Relaxed structures: ScTaInC

The Sc and Ta atoms of ScTaInC were arranged in different patterns on the sites that they share. All patterns used one cell of 16 atoms with 8 of these sites, and the atoms and the lattice relaxed.

ScTaInC (P-6m2), P-6m2 order with 33% unlike pairs, relaxed in PBE (VASP):
{"group": "P-6m2", "cell": {"a": 3.236, "c": 14.865}, "sites": [["C", "2g", 0, 0, 0.2615], ["In", "1d", "1/3", "2/3", 0.5], ["In", "1e", "2/3", "1/3", 0], ["Sc", "2h", "1/3", "2/3", 0.1743], ["Ta", "2i", "2/3", "1/3", 0.3375]]}

ScTaInC (P-3m1), P3m1 order with 0% unlike pairs, relaxed in PBE (VASP):
{"group": "P-3m1", "cell": {"a": 3.262, "c": 14.827}, "sites": [["C", "1a", 0, 0, 0], ["C", "1b", 0, 0, 0.5], ["In", "2d", "1/3", "2/3", 0.2424], ["Sc", "2d", "1/3", "2/3", 0.5835], ["Ta", "2d", "1/3", "2/3", 0.9221]]}

ScTaInC (P-6m2), P-6m2 order with 0% unlike pairs, relaxed in PBE (VASP):
{"group": "P-6m2", "cell": {"a": 3.26, "c": 29.699}, "sites": [["C", "2g", 0, 0, 0.131], ["C", "2g", 0, 0, 0.3804], ["In", "1c", "1/3", "2/3", 0], ["In", "1d", "1/3", "2/3", 0.5], ["In", "2i", "2/3", "1/3", 0.2596], ["Sc", "2h", "1/3", "2/3", 0.1723], ["Sc", "2i", "2/3", "1/3", 0.0887], ["Ta", "2h", "1/3", "2/3", 0.3418], ["Ta", "2i", "2/3", "1/3", 0.4198]]}
